Relaxed structures: CdHg5Te6

The amount of Bi in CdHg5Te6 was varied, by putting it in place of one Te atom (site 6 of 6) in cells of 24 and 12 atoms. In each cell the atoms and the lattice relaxed.

CdHg5Te6 (P1), relaxed in r2SCAN (VASP):
12
Lattice="4.6055 0.0852 -0.0915 -0.1475 -8.1317 -0.0974 -2.0235 3.897 -10.335" pbc="T T T"
Cd -0.752 -1.743 -10.423
Te 0.043 -4.085 -8.789
Te 2.425 0.031 -8.773
Hg 1.654 -2.7 -7.08
Hg -0.529 1.113 -6.894
Te 1.199 -6.046 -5.292
Te -1.028 -2.033 -5.22
Hg 3.809 -4.056 -3.613
Hg 1.49 -0.024 -3.501
Te 3.478 -6.05 -1.805
Te 1.238 -2.062 -1.734
Hg 3.809 -1.266 -0.113

Bi substituting for Te (site 6 of 6) in CdHg5Te6 (P1), 8.33% Bi, relaxed in r2SCAN (VASP):
24
Lattice="-4.5515 8.0721 0.1132 9.2135 0.0643 -0.1555 -2.1548 -4.1141 -10.3412" pbc="T T T"
Cd -0.578 -1.689 -10.277
Hg 1.74 2.561 -10.33
Te -2.297 -0.062 -8.744
Te 2.323 0.025 -8.75
Te 0.087 4.055 -8.682
Te -4.474 4.005 -8.578
Hg 1.686 -2.719 -6.956
Hg 6.127 -2.611 -6.984
Hg -0.736 1.271 -6.917
Hg 3.869 1.196 -6.821
Te 3.615 -1.858 -5.265
Te -1.011 -1.95 -5.21
Te -3.239 2.052 -5.169
Te 1.279 2.103 -5.245
Hg 3.887 4.122 -3.502
Hg 1.413 0.066 -3.449
Hg 6.424 0.169 -3.418
Hg -0.765 4.105 -3.366
Te 3.63 2.009 -1.82
Te 1.33 6.067 -1.724
Bi -0.926 1.937 -1.63
Te -3.298 6.021 -1.634
Cd 6.043 2.552 -0.109
Hg -0.702 6.702 0.021

Bi substituting for Te (site 6 of 6) in CdHg5Te6 (P1), 8.33% Bi, relaxed in PBEsol (VASP):
24
Lattice="-4.4868 7.8166 0.0663 8.9349 -0.0214 -0.0665 -2.1509 -3.9402 -10.2472" pbc="T T T"
Cd 3.729 -1.479 -10.259
Cd -0.632 -1.544 -10.152
Te -2.406 -0.052 -8.596
Te 2.043 -0.016 -8.598
Te -0.151 3.875 -8.559
Te -4.578 3.872 -8.488
Hg 1.526 -2.524 -6.859
Hg 5.894 -2.498 -6.883
Hg 3.628 1.314 -6.773
Hg -0.819 1.373 -6.83
Te -0.967 -1.8 -5.155
Te 3.509 -1.735 -5.162
Te -3.201 2.091 -5.096
Te 1.227 2.144 -5.135
Hg 3.849 3.866 -3.465
Hg 1.549 0.018 -3.432
Hg 6.275 -0.002 -3.396
Hg -0.785 3.903 -3.4
Te 3.525 1.768 -1.738
Te -3.251 5.697 -1.663
Te 1.206 5.661 -1.697
Bi -0.891 1.736 -1.641
Hg -0.797 6.425 0.021
Hg 3.635 6.375 -0.014

Bi substituting for Te (site 6 of 6) in CdHg5Te6 (P1), 16.7% Bi, relaxed in r2SCAN (VASP):
12
Lattice="4.4832 0.024 -0.1095 -0.0405 -8.1341 -0.0244 -1.977 4.0233 -10.474" pbc="T T T"
Hg 1.747 2.567 -10.54
Cd -0.31 -1.545 -10.377
Te 2.251 -0.026 -9.078
Te 0.089 -4.081 -8.847
Hg 1.601 -2.809 -6.99
Hg -0.891 1.239 -6.914
Te 1.197 -6.028 -5.392
Te -0.947 -1.869 -5.262
Hg 3.659 -3.941 -3.565
Hg 1.733 0.14 -3.483
Bi 3.655 -6.205 -1.935
Te 1.256 -1.993 -1.806

Bi substituting for Te (site 6 of 6) in CdHg5Te6 (P1), 16.7% Bi, relaxed in PBEsol (VASP):
12
Lattice="4.39 -0.012 -0.0544 0.0235 -7.8199 -0.029 -2.0915 3.8776 -10.2845" pbc="T T T"
Hg 1.516 2.424 -10.322
Cd -0.47 -1.415 -10.216
Te 2.004 -0.083 -8.749
Te -0.092 -3.96 -8.634
Hg 1.504 -2.577 -6.89
Hg -0.908 1.421 -6.838
Te 1.238 -5.688 -5.19
Te -0.902 -1.715 -5.168
Hg 3.62 -3.901 -3.505
Hg 1.673 0.012 -3.444
Bi 3.636 -6.148 -1.823
Te 1.228 -2.135 -1.756
